Relaxed structures: Ca2Ir4ZnGa3

The amount of Al in Ca2Ir4ZnGa3 was varied, by putting it in place of one Ga atom (5-fold site) in cells of 50 and 20 atoms. In each cell the atoms and the lattice relaxed.

Ca2Ir4ZnGa3 (P-4m2), relaxed in HISS:
{"group": "P-4m2", "cell": {"a": 4.212, "c": 10.145}, "sites": [["Ca", "2g", 0, 0.5, 0.241], ["Ga", "1d", 0, 0, 0.5], ["Ga", "2g", 0, 0.5, 0.8734], ["Ir", "1a", 0, 0, 0], ["Ir", "1b", 0.5, 0.5, 0], ["Ir", "2g", 0, 0.5, 0.6316], ["Zn", "1c", 0.5, 0.5, 0.5]]}

Al substituting for Ga (5-fold site) in Ca2Ir4ZnGa3 (P-4m2), 6.67% Al, relaxed in r2SCAN:
50
Lattice="4.1972 8.3949 0 -8.3945 4.1975 0 0 0 10.235" pbc="T T T"
Ir -2.104 2.098 -0.001
Ir -0.001 4.203 -0.001
Ir -6.29 6.297 -0.001
Ir -4.197 12.587 -0.001
Ga -6.292 4.196 1.321
Ga -2.102 4.199 1.321
Ga 2.101 4.201 1.321
Ga -2.099 8.395 1.319
Ga 2.097 8.391 1.321
Ca -4.195 2.097 2.499
Ca 0 2.099 2.475
Ca -4.199 6.298 2.499
Ca -0.002 6.294 2.499
Ca -4.196 10.495 2.499
Ir -6.303 4.207 3.768
Ir -2.092 4.188 3.768
Ir 2.089 4.191 3.768
Ir -2.099 8.395 3.764
Ir 2.108 8.402 3.768
Ga 0.001 0.012 5.134
Zn -2.082 2.098 5.134
Ga -4.197 4.197 5.107
Ga -0.001 4.185 5.134
Zn -6.313 6.297 5.134
Zn -2.1 6.293 5.11
Zn 2.099 6.296 5.108
Ga -4.201 8.396 5.109
Ga 0.004 8.393 5.109
Zn -2.098 10.497 5.11
Ir -4.195 2.097 6.458
Ir 0 2.099 6.525
Ir -4.199 6.298 6.458
Ir -0.001 6.296 6.461
Ir -4.196 10.493 6.461
Ca -6.288 4.192 7.736
Ca -2.106 4.203 7.736
Ca -6.291 8.402 7.736
Ca -2.099 8.395 7.731
Ca 2.094 8.388 7.736
Ga -4.197 6.3 8.903
Ga -0.004 6.297 8.906
Ga -4.193 10.493 8.906
Ga 0 10.49 8.903
Al 0 2.099 8.981
Ir -4.197 4.197 10.226
Ir -2.103 6.296 10.231
Ir 2.099 6.296 10.228
Ir -4.198 8.398 10.231
Ir 0 8.392 10.231
Ir -2.095 10.494 10.231

Al substituting for Ga (5-fold site) in Ca2Ir4ZnGa3 (P-4m2), 6.67% Al, relaxed in PBEsol:
50
Lattice="4.1399 8.2803 0 -8.2798 4.1402 0 0 0 10.3559" pbc="T T T"
Ir -2.078 2.07 0.002
Ir 0 4.147 0.002
Ir -6.202 6.21 0.002
Ir -4.14 12.413 0.002
Ga -6.206 4.137 1.362
Ga -2.074 4.144 1.362
Ga -6.206 8.284 1.362
Ga -2.07 8.28 1.362
Ga 2.066 8.277 1.362
Ca -4.138 2.069 2.544
Ca 0 2.07 2.518
Ca -4.142 6.211 2.544
Ca -0.001 6.208 2.543
Ca -4.139 10.353 2.543
Ir -2.062 4.129 3.797
Ir 2.06 4.132 3.797
Ir -6.218 4.151 3.797
Ir -2.07 8.28 3.794
Ir 2.08 8.289 3.797
Ga 0.001 0.012 5.195
Zn -2.054 2.069 5.196
Ga -4.14 4.14 5.167
Ga -0.001 4.128 5.195
Zn -6.226 6.211 5.196
Zn -2.07 6.206 5.169
Zn 2.07 6.21 5.167
Ga -4.145 8.282 5.169
Ga 0.005 8.279 5.169
Zn -2.07 10.355 5.169
Ir -4.139 2.069 6.55
Ir -4.141 6.212 6.55
Ir 0 2.07 6.616
Ir 0 6.21 6.553
Ir -4.14 10.35 6.553
Ca -6.201 4.134 7.812
Ca -2.078 4.146 7.812
Ca 2.075 4.149 7.813
Ca -2.07 8.28 7.806
Ca 2.065 8.271 7.813
Ga -4.142 6.214 8.983
Ga -0.005 6.209 8.986
Ga 0.002 10.346 8.983
Ga -4.135 10.351 8.986
Al 0 2.07 9.059
Ir -4.14 4.14 10.347
Ir 2.07 6.21 10.348
Ir -2.076 6.211 10.351
Ir -4.139 8.284 10.351
Ir -0.001 8.276 10.351
Ir -2.064 10.349 10.351

Al substituting for Ga (5-fold site) in Ca2Ir4ZnGa3 (P-4m2), 6.67% Al, relaxed in HSE06:
50
Lattice="4.2605 8.5211 0 -8.5213 4.2607 0 0 0 10.0163" pbc="T T T"
Ga -6.389 4.258 1.252
Ga -2.132 4.263 1.252
Ga -6.389 8.522 1.252
Ga -2.13 8.521 1.258
Ga 2.128 8.52 1.252
Ca -4.257 2.129 2.405
Ca 0 2.13 2.397
Ca -4.265 6.392 2.405
Ca -0.001 6.387 2.405
Ca -4.259 10.655 2.405
Ir -6.396 4.269 3.705
Ir -2.126 4.253 3.705
Ir 2.122 4.256 3.705
Ir -2.13 8.521 3.708
Ir 2.139 8.526 3.705
Ga 0.001 0.009 5.023
Zn -2.116 2.129 5.022
Ga -4.261 4.261 4.999
Ga -0.001 4.252 5.023
Zn -6.405 6.393 5.022
Zn -2.13 6.386 5.004
Zn 2.13 6.391 5.001
Ga -4.266 8.523 5.002
Ga 0.005 8.519 5.002
Zn -2.131 10.656 5.004
Ir -4.258 2.13 6.303
Ir -4.263 6.392 6.303
Ir 0.001 6.391 6.308
Ir -4.261 10.652 6.308
Ir 0 2.13 6.362
Ca -6.383 4.254 7.609
Ca -2.138 4.267 7.609
Ca -6.385 8.529 7.609
Ca -2.13 8.521 7.602
Ca 2.125 8.513 7.609
Ga -4.256 2.127 8.755
Al 0 2.13 8.808
Ga -4.266 6.394 8.755
Ga -0.005 6.387 8.759
Ga -4.256 10.656 8.759
Ir 0 0.009 10.012
Ir -2.123 2.131 10.012
Ir -4.261 4.261 10.009
Ir 0 4.252 10.012
Ir -6.399 6.39 10.012
Ir -2.136 6.394 10.013
Ir 2.13 6.391 10.01
Ir -4.258 8.524 10.013
Ir -0.003 8.518 10.013
Ir -2.125 10.649 10.013

Al substituting for Ga (5-fold site) in Ca2Ir4ZnGa3 (P-4m2), 16.7% Al, relaxed in r2SCAN:
20
Lattice="-4.2497 4.2504 0 4.2497 4.2504 0 0 4.2504 -10.0064" pbc="T T T"
Ga -2.125 8.501 -8.745
Ga 2.125 8.501 -8.745
Ca 0 6.376 -7.599
Ca 0 10.626 -7.596
Ir -2.125 8.501 -6.3
Ir 2.125 8.501 -6.3
Ga 0 4.257 -5
Zn -2.115 6.376 -4.999
Zn 2.115 6.376 -4.999
Ga 0 8.494 -5
Ir 0 2.125 -3.719
Ir 0 6.376 -3.67
Ca -2.125 4.25 -2.424
Ca 2.125 4.25 -2.424
Ga 0 2.125 -1.279
Al 0 6.376 -1.222
Ir 0 4.252 -0.009
Ir -2.123 6.376 -0.007
Ir 2.123 6.376 -0.007
Ir 0 8.499 -0.009

Al substituting for Ga (5-fold site) in Ca2Ir4ZnGa3 (P-4m2), 16.7% Al, relaxed in PBEsol:
20
Lattice="-4.1648 4.1657 0 4.1648 4.1657 0 0 4.1657 -10.2475" pbc="T T T"
Ga -2.082 8.331 -8.912
Ga 2.082 8.331 -8.912
Ca 0 6.249 -7.745
Ca 0 10.414 -7.744
Ir -2.082 8.331 -6.481
Ir 2.082 8.331 -6.481
Ga 0 4.175 -5.121
Zn -2.071 6.249 -5.12
Zn 2.071 6.249 -5.12
Ga 0 8.323 -5.121
Ir 0 2.083 -3.783
Ir 0 6.249 -3.728
Ca -2.082 4.166 -2.519
Ca 2.082 4.166 -2.519
Ga 0 2.083 -1.357
Al 0 6.249 -1.287
Ir 0 0.004 -0.008
Ir -2.079 2.083 -0.007
Ir 2.079 2.083 -0.007
Ir 0 4.162 -0.008

Al substituting for Ga (5-fold site) in Ca2Ir4ZnGa3 (P-4m2), 16.7% Al, relaxed in HSE06:
20
Lattice="-4.2724 4.2726 0 4.2724 4.2726 0 0 4.2726 -9.9561" pbc="T T T"
Ga -2.136 8.545 -8.725
Ga 2.136 8.545 -8.725
Ca 0 6.409 -7.587
Ca 0 10.681 -7.579
Ir -2.136 8.545 -6.27
Ir 2.136 8.545 -6.27
Ga 0 4.279 -4.974
Zn -2.126 6.409 -4.972
Zn 2.126 6.409 -4.972
Ga 0 8.538 -4.974
Ir 0 2.136 -3.696
Ir 0 6.409 -3.646
Ca -2.136 4.273 -2.385
Ca 2.136 4.273 -2.385
Ga 0 2.136 -1.247
Al 0 6.409 -1.196
Ir 0 4.279 -0.011
Ir -2.13 6.409 -0.01
Ir 2.13 6.409 -0.01
Ir 0 8.539 -0.011
